Relaxed structures: Cd2ZnSSe2

Films of Cd2ZnSSe2 with (11-20) faces were cut to different thicknesses. Each has the bulk's composition, and bare surfaces. Indices refer to the conventional cell of the ordered crystal (P3m1). The in-plane lattice was held at the bulk's, and all atoms relaxed.

Cd2ZnSSe2 (P3m1), relaxed in HSE06:
{"group": "P3m1", "cell": {"a": 4.172, "c": 10.271}, "sites": [["Cd", "1b", "1/3", "2/3", 0.3183], ["Cd", "1c", "2/3", "1/3", 0.6764], ["S", "1a", 0, 0, 0.2364], ["Se", "1b", "1/3", "2/3", 0.5762], ["Se", "1c", "2/3", "1/3", 0.9343], ["Zn", "1a", 0, 0, 0.0084]]}

Cd2ZnSSe2 (P3m1), relaxed in r2SCAN+D4:
{"group": "P3m1", "cell": {"a": 4.139, "c": 10.221}, "sites": [["Cd", "1b", "1/3", "2/3", 0.3181], ["Cd", "1c", "2/3", "1/3", 0.6778], ["S", "1a", 0, 0, 0.2351], ["Se", "1b", "1/3", "2/3", 0.5756], ["Se", "1c", "2/3", "1/3", 0.9353], ["Zn", "1a", 0, 0, 0.0082]]}

The (11-20) surface of Cd2ZnSSe2 (P3m1), 4.1 Å film, relaxed in HSE06:
12
Lattice="10.2712 0 0 0 7.227 0 0 0 15.0627" pbc="T T F"
Se 4.448 1.01 6.158
S 7.951 3.509 6.389
Se 0.838 5.784 6.418
Cd 6.811 1.44 7.132
Zn 10.063 3.751 7.202
Cd 3.27 6.186 7.231
Cd 3.27 2.573 7.832
Zn 10.063 0.138 7.861
Cd 6.811 5.054 7.931
Se 0.838 2.171 8.645
S 7.951 7.122 8.674
Se 4.448 4.624 8.905

The (11-20) surface of Cd2ZnSSe2 (P3m1), 4.1 Å film, relaxed in PBEsol:
12
Lattice="10.1704 0 0 0 7.1435 0 0 0 15.0627" pbc="T T F"
Se 4.41 0.992 6.148
S 7.879 3.469 6.37
Se 0.824 5.721 6.412
Cd 6.746 1.425 7.152
Zn 9.959 3.711 7.212
Cd 3.236 6.114 7.251
Cd 3.236 2.542 7.811
Zn 9.959 0.139 7.85
Cd 6.746 4.996 7.911
Se 0.824 2.149 8.65
S 7.879 7.041 8.693
Se 4.41 4.564 8.915

The (11-20) surface of Cd2ZnSSe2 (P3m1), 4.1 Å film, relaxed in r2SCAN:
12
Lattice="10.2541 0 0 0 7.1983 0 0 0 15.0627" pbc="T T F"
Se 4.45 0.992 6.147
S 7.948 3.499 6.371
Se 0.829 5.762 6.433
Cd 6.801 1.442 7.146
Zn 10.037 3.739 7.204
Cd 3.261 6.161 7.255
Cd 3.261 2.562 7.808
Zn 10.037 0.14 7.859
Cd 6.801 5.041 7.917
Se 0.829 2.163 8.63
S 7.948 7.098 8.691
Se 4.45 4.591 8.915

The (11-20) surface of Cd2ZnSSe2 (P3m1), 4.1 Å film, relaxed in r2SCAN+D4:
12
Lattice="10.2216 0 0 0 7.1688 0 0 0 15.0627" pbc="T T F"
Se 4.436 0.988 6.137
S 7.921 3.485 6.36
Se 0.825 5.744 6.423
Cd 6.781 1.431 7.145
Zn 10.006 3.725 7.201
Cd 3.252 6.133 7.255
Cd 3.252 2.549 7.807
Zn 10.006 0.141 7.862
Cd 6.781 5.015 7.918
Se 0.825 2.16 8.64
S 7.921 7.069 8.703
Se 4.436 4.573 8.925

The (11-20) surface of Cd2ZnSSe2 (P3m1), 6.2 Å film, relaxed in HSE06:
18
Lattice="10.2712 0 0 0 7.227 0 0 0 17.1254" pbc="T T F"
Se 4.327 1.227 6.209
S 7.901 3.579 6.401
Se 0.681 5.955 6.437
Cd 6.829 1.392 6.82
Cd 3.222 6.202 6.794
Zn 10.083 3.778 6.966
Se 0.831 2.23 8.563
Cd 3.532 2.203 8.563
Se 4.438 4.701 8.563
Cd 7.107 4.692 8.563
Zn 10.261 7.043 8.563
S 7.888 7.133 8.563
Zn 10.083 3.778 10.16
Cd 6.829 1.392 10.306
Cd 3.222 6.202 10.331
S 7.901 3.579 10.724
Se 0.681 5.955 10.689
Se 4.327 1.227 10.917

The (11-20) surface of Cd2ZnSSe2 (P3m1), 6.2 Å film, relaxed in PBEsol:
18
Lattice="10.1704 0 0 0 7.1435 0 0 0 17.1254" pbc="T T F"
Se 4.277 1.223 6.207
S 7.828 3.548 6.397
Se 0.663 5.891 6.448
Cd 6.748 1.392 6.871
Cd 3.181 6.141 6.854
Zn 9.978 3.74 7.019
Cd 3.509 2.149 8.563
Se 0.83 2.185 8.563
Se 4.416 4.625 8.563
Cd 7.064 4.619 8.563
Zn 10.168 6.948 8.563
S 7.824 7.041 8.563
Zn 9.978 3.74 10.106
Cd 6.748 1.392 10.254
Cd 3.181 6.141 10.272
S 7.828 3.548 10.729
Se 0.663 5.891 10.678
Se 4.277 1.223 10.918

The (11-20) surface of Cd2ZnSSe2 (P3m1), 6.2 Å film, relaxed in r2SCAN:
18
Lattice="10.2541 0 0 0 7.1983 0 0 0 17.1254" pbc="T T F"
Se 4.316 1.226 6.2
S 7.901 3.568 6.391
Se 0.67 5.931 6.448
Cd 6.809 1.393 6.837
Cd 3.208 6.182 6.82
Zn 10.06 3.769 6.995
Se 0.826 2.216 8.563
Cd 3.529 2.179 8.563
Se 4.447 4.672 8.563
Cd 7.114 4.661 8.563
Zn 10.244 7.014 8.563
S 7.888 7.102 8.563
Zn 10.06 3.769 10.131
Cd 6.809 1.393 10.288
Cd 3.208 6.182 10.306
S 7.901 3.568 10.734
Se 0.67 5.931 10.677
Se 4.316 1.226 10.925

The (11-20) surface of Cd2ZnSSe2 (P3m1), 6.2 Å film, relaxed in r2SCAN+D4:
18
Lattice="10.2216 0 0 0 7.1688 0 0 0 17.1254" pbc="T T F"
Se 4.298 1.227 6.196
S 7.873 3.556 6.386
Se 0.665 5.913 6.446
Cd 6.788 1.382 6.836
Cd 3.2 6.153 6.819
Zn 10.029 3.754 6.994
Se 0.826 2.209 8.563
Cd 3.522 2.164 8.563
Cd 7.096 4.635 8.563
Se 4.435 4.653 8.563
Zn 10.214 6.986 8.563
S 7.863 7.071 8.563
Zn 10.029 3.754 10.132
Cd 6.788 1.382 10.289
Cd 3.2 6.153 10.306
S 7.873 3.556 10.739
Se 0.665 5.913 10.68
Se 4.298 1.227 10.93

The (11-20) surface of Cd2ZnSSe2 (P3m1), 8.3 Å film, relaxed in HSE06:
24
Lattice="10.2712 0 0 0 7.227 0 0 0 19.1881" pbc="T T F"
Se 4.356 1.192 6.097
S 7.901 3.572 6.364
Se 0.682 5.955 6.434
Cd 6.797 1.426 6.929
Cd 3.203 6.256 6.908
Zn 10.045 3.812 7.062
Cd 3.44 2.299 8.294
Cd 7.044 4.77 8.394
Zn 10.232 7.12 8.457
Se 0.787 2.278 8.633
Se 4.398 4.738 8.64
S 7.879 7.17 8.629
Se 4.398 1.124 10.548
S 7.879 3.557 10.559
Se 0.787 5.892 10.555
Zn 10.232 3.507 10.731
Cd 7.044 1.157 10.794
Cd 3.44 5.913 10.894
Zn 10.045 0.199 12.126
Cd 3.203 2.642 12.28
Cd 6.797 5.039 12.259
Se 0.682 2.341 12.754
S 7.901 7.186 12.824
Se 4.356 4.806 13.091

The (11-20) surface of Cd2ZnSSe2 (P3m1), 8.3 Å film, relaxed in PBEsol:
24
Lattice="10.1704 0 0 0 7.1435 0 0 0 19.1881" pbc="T T F"
Se 4.315 1.179 6.102
S 7.826 3.536 6.369
Se 0.666 5.892 6.459
Cd 6.716 1.425 6.996
Cd 3.161 6.203 6.986
Zn 9.934 3.778 7.119
Cd 3.407 2.26 8.29
Cd 6.986 4.705 8.4
Zn 10.138 7.031 8.476
Se 0.78 2.244 8.651
Se 4.365 4.671 8.67
S 7.813 7.081 8.65
Se 4.365 1.099 10.518
S 7.813 3.509 10.538
Se 0.78 5.816 10.537
Zn 10.138 3.459 10.712
Cd 6.986 1.133 10.788
Cd 3.407 5.832 10.898
Zn 9.934 0.206 12.069
Cd 3.161 2.631 12.202
Cd 6.716 4.997 12.192
Se 0.666 2.32 12.729
S 7.826 7.108 12.819
Se 4.315 4.75 13.086

The (11-20) surface of Cd2ZnSSe2 (P3m1), 8.3 Å film, relaxed in r2SCAN:
24
Lattice="10.2541 0 0 0 7.1983 0 0 0 19.1881" pbc="T T F"
Se 4.352 1.185 6.086
S 7.9 3.559 6.353
Se 0.67 5.932 6.457
Cd 3.188 6.242 6.948
Cd 6.778 1.429 6.958
Zn 10.017 3.804 7.089
Cd 3.431 2.282 8.282
Cd 7.041 4.747 8.387
Zn 10.216 7.09 8.472
Se 0.78 2.267 8.635
S 7.88 7.14 8.641
Se 4.399 4.712 8.656
Se 4.399 1.112 10.532
S 7.88 3.541 10.547
Se 0.78 5.866 10.554
Zn 10.216 3.491 10.716
Cd 7.041 1.148 10.801
Cd 3.431 5.881 10.906
Zn 10.017 0.205 12.099
Cd 3.188 2.643 12.24
Cd 6.778 5.028 12.23
Se 0.67 2.332 12.731
S 7.9 7.158 12.836
Se 4.352 4.784 13.102

The (11-20) surface of Cd2ZnSSe2 (P3m1), 8.3 Å film, relaxed in r2SCAN+D4:
24
Lattice="10.2216 0 0 0 7.1688 0 0 0 19.1881" pbc="T T F"
Se 4.338 1.181 6.083
S 7.873 3.545 6.349
Se 0.666 5.913 6.457
Cd 6.756 1.419 6.966
Cd 3.179 6.215 6.958
Zn 9.984 3.789 7.093
Cd 3.42 2.272 8.278
Cd 7.019 4.725 8.385
Zn 10.186 7.062 8.475
Se 0.779 2.26 8.639
S 7.855 7.11 8.649
Se 4.386 4.692 8.666
Se 4.386 1.107 10.522
S 7.855 3.525 10.539
Se 0.779 5.844 10.549
Zn 10.186 3.478 10.713
Cd 7.019 1.14 10.803
Cd 3.42 5.856 10.91
Zn 9.984 0.205 12.095
Cd 3.179 2.631 12.23
Cd 6.756 5.004 12.222
Se 0.666 2.329 12.731
S 7.873 7.129 12.839
Se 4.338 4.765 13.105

The (11-20) surface of Cd2ZnSSe2 (P3m1), 10.3 Å film, relaxed in HSE06:
30
Lattice="10.2712 0 0 0 7.227 0 0 0 21.2508" pbc="T T F"
Se 4.318 1.258 6.096
S 7.888 3.601 6.385
Se 0.648 5.985 6.457
Cd 3.182 6.288 6.8
Cd 6.776 1.445 6.867
Zn 10.039 3.825 7.049
Cd 3.445 2.292 8.365
Se 4.406 4.746 8.489
Cd 7.062 4.755 8.472
Zn 10.224 7.12 8.522
Se 0.784 2.283 8.613
S 7.866 7.174 8.555
Se 4.36 1.171 10.625
Cd 7.023 1.163 10.625
Zn 10.244 3.536 10.625
S 7.886 3.575 10.625
Se 0.725 5.942 10.625
Cd 3.393 5.928 10.625
Se 0.784 2.283 12.638
Zn 10.224 7.12 12.729
S 7.866 7.174 12.696
Se 4.406 4.746 12.762
Cd 7.062 4.755 12.778
Cd 3.445 2.292 12.885
Zn 10.039 3.825 14.202
Cd 6.776 1.445 14.383
Cd 3.182 6.288 14.451
Se 0.648 5.985 14.793
S 7.888 3.601 14.865
Se 4.318 1.258 15.155

The (11-20) surface of Cd2ZnSSe2 (P3m1), 10.3 Å film, relaxed in PBEsol:
30
Lattice="10.1704 0 0 0 7.1435 0 0 0 21.2508" pbc="T T F"
Se 4.272 1.254 6.115
S 7.815 3.569 6.403
Se 0.629 5.921 6.496
Cd 6.692 1.448 6.945
Cd 3.139 6.238 6.887
Zn 9.929 3.788 7.122
Cd 3.412 2.251 8.381
Se 4.378 4.679 8.515
Cd 7.011 4.69 8.493
Se 0.777 2.246 8.643
Zn 10.127 7.031 8.55
S 7.799 7.087 8.581
Cd 6.952 1.145 10.625
Se 4.316 1.154 10.625
S 7.82 3.53 10.625
Zn 10.15 3.492 10.625
Cd 3.358 5.847 10.625
Se 0.715 5.87 10.625
Se 0.777 2.246 12.608
Se 4.378 4.679 12.736
Zn 10.127 7.031 12.701
S 7.799 7.087 12.67
Cd 7.011 4.69 12.757
Cd 3.412 2.251 12.87
Zn 9.929 3.788 14.129
Cd 6.692 1.448 14.306
Cd 3.139 6.238 14.364
S 7.815 3.569 14.848
Se 0.629 5.921 14.755
Se 4.272 1.254 15.135

The (11-20) surface of Cd2ZnSSe2 (P3m1), 10.3 Å film, relaxed in r2SCAN:
30
Lattice="10.2541 0 0 0 7.1983 0 0 0 21.2508" pbc="T T F"
Se 4.307 1.258 6.089
S 7.889 3.59 6.38
Se 0.637 5.959 6.484
Cd 3.167 6.276 6.836
Cd 6.753 1.451 6.893
Zn 10.013 3.815 7.085
Cd 3.435 2.274 8.364
Se 4.412 4.72 8.495
Cd 7.065 4.73 8.475
Zn 10.206 7.091 8.537
Se 0.777 2.271 8.624
S 7.865 7.146 8.562
Se 4.351 1.163 10.625
Cd 7.008 1.156 10.625
Zn 10.23 3.52 10.625
S 7.887 3.559 10.625
Se 0.718 5.916 10.625
Cd 3.383 5.892 10.625
Se 0.777 2.271 12.626
S 7.865 7.146 12.689
Zn 10.206 7.091 12.714
Se 4.412 4.72 12.756
Cd 7.065 4.73 12.776
Cd 3.435 2.274 12.886
Zn 10.013 3.815 14.166
Cd 6.753 1.451 14.357
Cd 3.167 6.276 14.414
Se 0.637 5.959 14.767
S 7.889 3.59 14.871
Se 4.307 1.258 15.162

The (11-20) surface of Cd2ZnSSe2 (P3m1), 10.3 Å film, relaxed in r2SCAN+D4:
30
Lattice="10.2216 0 0 0 7.1688 0 0 0 21.2508" pbc="T T F"
Se 4.291 1.258 6.09
S 7.861 3.577 6.382
Se 0.632 5.941 6.489
Cd 3.159 6.248 6.846
Cd 6.73 1.441 6.902
Zn 9.981 3.8 7.092
Cd 3.425 2.262 8.368
Se 4.401 4.7 8.503
Cd 7.046 4.707 8.482
Zn 10.175 7.063 8.544
Se 0.775 2.262 8.632
S 7.84 7.116 8.57
Se 4.336 1.16 10.625
Cd 6.983 1.15 10.625
S 7.864 3.544 10.625
Zn 10.2 3.506 10.625
Se 0.714 5.893 10.625
Cd 3.37 5.867 10.625
Se 0.775 2.262 12.619
Se 4.401 4.7 12.748
S 7.84 7.116 12.681
Zn 10.175 7.063 12.707
Cd 7.046 4.707 12.769
Cd 3.425 2.262 12.883
Zn 9.981 3.8 14.159
Cd 6.73 1.441 14.349
Cd 3.159 6.248 14.405
Se 0.632 5.941 14.762
S 7.861 3.577 14.869
Se 4.291 1.258 15.16
